Relaxed structures: Ta2NbVO10

A uniaxial stress strained Ta2NbVO10 along [100]. Positive strain is tensile. Indices refer to the conventional cell of the ordered crystal (Pm). The atoms and the rest of the lattice relaxed, so that the only stress is the imposed one.

Ta2NbVO10 (Pm), +1% uniaxial strain along [100], relaxed in r2SCAN (VASP):
{"group": "Pm", "cell": {"a": 3.961, "b": 3.777, "c": 12.666, "beta": 90.05}, "sites": [["Nb", "1b", 0.0627, 0.5, 0.639], ["O", "1a", 0.0019, 0, 0.6804], ["O", "1a", 0.0109, 0, 0.3235], ["O", "1a", 0.478, 0, 0.1539], ["O", "1a", 0.4821, 0, 0.8509], ["O", "1a", 0.9845, 0, 0.004], ["O", "1b", 0.0068, 0.5, 0.4888], ["O", "1b", 0.4968, 0.5, 0.3501], ["O", "1b", 0.512, 0.5, 0.6393], ["O", "1b", 0.9919, 0.5, 0.1951], ["O", "1b", 0.9947, 0.5, 0.8121], ["Ta", "1a", 0.9391, 0, 0.155], ["Ta", "1a", 0.9456, 0, 0.8552], ["V", "1b", 0.0932, 0.5, 0.3526]]}

Ta2NbVO10 (Pm), +1% uniaxial strain along [100], relaxed in PBE (VASP):
{"group": "Pm", "cell": {"a": 4.0, "b": 3.802, "c": 12.761, "beta": 90.05}, "sites": [["Nb", "1b", 0.0638, 0.5, 0.6392], ["O", "1a", 0.0024, 0, 0.6801], ["O", "1a", 0.0097, 0, 0.3232], ["O", "1a", 0.4802, 0, 0.153], ["O", "1a", 0.485, 0, 0.8515], ["O", "1a", 0.9855, 0, 0.0038], ["O", "1b", 0.0061, 0.5, 0.4893], ["O", "1b", 0.4931, 0.5, 0.3515], ["O", "1b", 0.5096, 0.5, 0.6385], ["O", "1b", 0.9919, 0.5, 0.1946], ["O", "1b", 0.996, 0.5, 0.8121], ["Ta", "1a", 0.9388, 0, 0.1547], ["Ta", "1a", 0.9457, 0, 0.8553], ["V", "1b", 0.0922, 0.5, 0.3531]]}

Ta2NbVO10 (Pm), +2% uniaxial strain along [100], relaxed in r2SCAN (VASP):
{"group": "Pm", "cell": {"a": 4.001, "b": 3.774, "c": 12.634, "beta": 90.09}, "sites": [["Nb", "1b", 0.0691, 0.5, 0.6391], ["O", "1a", 0.0033, 0, 0.6804], ["O", "1a", 0.012, 0, 0.3235], ["O", "1a", 0.4784, 0, 0.154], ["O", "1a", 0.4828, 0, 0.851], ["O", "1a", 0.9841, 0, 0.004], ["O", "1b", 0.0079, 0.5, 0.4888], ["O", "1b", 0.4953, 0.5, 0.3503], ["O", "1b", 0.5125, 0.5, 0.6392], ["O", "1b", 0.9918, 0.5, 0.195], ["O", "1b", 0.9951, 0.5, 0.8122], ["Ta", "1a", 0.9326, 0, 0.1551], ["Ta", "1a", 0.939, 0, 0.855], ["V", "1b", 0.096, 0.5, 0.3523]]}

Ta2NbVO10 (Pm), +2% uniaxial strain along [100], relaxed in PBE (VASP):
{"group": "Pm", "cell": {"a": 4.04, "b": 3.799, "c": 12.729, "beta": 90.09}, "sites": [["Nb", "1b", 0.0694, 0.5, 0.6392], ["O", "1a", 0.0034, 0, 0.6801], ["O", "1a", 0.0113, 0, 0.3231], ["O", "1a", 0.4812, 0, 0.1532], ["O", "1a", 0.4856, 0, 0.8516], ["O", "1a", 0.9851, 0, 0.0038], ["O", "1b", 0.0072, 0.5, 0.4892], ["O", "1b", 0.4919, 0.5, 0.3518], ["O", "1b", 0.5094, 0.5, 0.6386], ["O", "1b", 0.9922, 0.5, 0.1945], ["O", "1b", 0.9959, 0.5, 0.8122], ["Ta", "1a", 0.9331, 0, 0.1548], ["Ta", "1a", 0.939, 0, 0.855], ["V", "1b", 0.0954, 0.5, 0.3529]]}

Ta2NbVO10 (Pm), +3% uniaxial strain along [100], relaxed in r2SCAN (VASP):
{"group": "Pm", "cell": {"a": 4.04, "b": 3.771, "c": 12.6, "beta": 90.13}, "sites": [["Nb", "1b", 0.0749, 0.5, 0.6392], ["O", "1a", 0.0046, 0, 0.6804], ["O", "1a", 0.0134, 0, 0.3234], ["O", "1a", 0.4789, 0, 0.1542], ["O", "1a", 0.4836, 0, 0.851], ["O", "1a", 0.9835, 0, 0.004], ["O", "1b", 0.0091, 0.5, 0.4888], ["O", "1b", 0.494, 0.5, 0.3505], ["O", "1b", 0.5127, 0.5, 0.6392], ["O", "1b", 0.9914, 0.5, 0.1949], ["O", "1b", 0.9952, 0.5, 0.8123], ["Ta", "1a", 0.9267, 0, 0.1552], ["Ta", "1a", 0.933, 0, 0.8547], ["V", "1b", 0.099, 0.5, 0.3521]]}

Ta2NbVO10 (Pm), +3% uniaxial strain along [100], relaxed in PBE (VASP):
{"group": "Pm", "cell": {"a": 4.079, "b": 3.796, "c": 12.699, "beta": 90.13}, "sites": [["Nb", "1b", 0.0743, 0.5, 0.6393], ["O", "1a", 0.0042, 0, 0.6801], ["O", "1a", 0.0129, 0, 0.3231], ["O", "1a", 0.4826, 0, 0.1534], ["O", "1a", 0.4864, 0, 0.8517], ["O", "1a", 0.9846, 0, 0.0038], ["O", "1b", 0.008, 0.5, 0.4892], ["O", "1b", 0.4905, 0.5, 0.3521], ["O", "1b", 0.5087, 0.5, 0.6385], ["O", "1b", 0.9924, 0.5, 0.1944], ["O", "1b", 0.9957, 0.5, 0.8123], ["Ta", "1a", 0.9282, 0, 0.1548], ["Ta", "1a", 0.9333, 0, 0.8548], ["V", "1b", 0.0982, 0.5, 0.3527]]}

Ta2NbVO10 (Pm), +3% uniaxial strain along [100], other dimensions held, relaxed in r2SCAN (VASP):
{"group": "Pm", "cell": {"a": 4.04, "b": 3.78, "c": 12.7, "beta": 90.0}, "sites": [["Nb", "1b", 0.0711, 0.5, 0.639], ["O", "1a", 0.0038, 0, 0.6807], ["O", "1a", 0.0114, 0, 0.3228], ["O", "1a", 0.4821, 0, 0.1539], ["O", "1a", 0.487, 0, 0.8515], ["O", "1a", 0.9847, 0, 0.004], ["O", "1b", 0.0085, 0.5, 0.4889], ["O", "1b", 0.4905, 0.5, 0.3506], ["O", "1b", 0.5092, 0.5, 0.639], ["O", "1b", 0.9921, 0.5, 0.195], ["O", "1b", 0.9963, 0.5, 0.8122], ["Ta", "1a", 0.9307, 0, 0.1548], ["Ta", "1a", 0.937, 0, 0.8552], ["V", "1b", 0.0954, 0.5, 0.3525]]}

Ta2NbVO10 (Pm), +3% uniaxial strain along [100], other dimensions held, relaxed in PBE (VASP):
{"group": "Pm", "cell": {"a": 4.079, "b": 3.805, "c": 12.793, "beta": 90.0}, "sites": [["Nb", "1b", 0.9289, 0.5, 0.6391], ["O", "1a", 0.0143, 0, 0.0037], ["O", "1a", 0.5102, 0, 0.8521], ["O", "1a", 0.5148, 0, 0.1531], ["O", "1a", 0.9892, 0, 0.3224], ["O", "1a", 0.9964, 0, 0.6803], ["O", "1b", 0.003, 0.5, 0.8122], ["O", "1b", 0.0072, 0.5, 0.1944], ["O", "1b", 0.4942, 0.5, 0.6383], ["O", "1b", 0.5127, 0.5, 0.3521], ["O", "1b", 0.9925, 0.5, 0.4893], ["Ta", "1a", 0.0628, 0, 0.8553], ["Ta", "1a", 0.0687, 0, 0.1545], ["V", "1b", 0.9051, 0.5, 0.353]]}
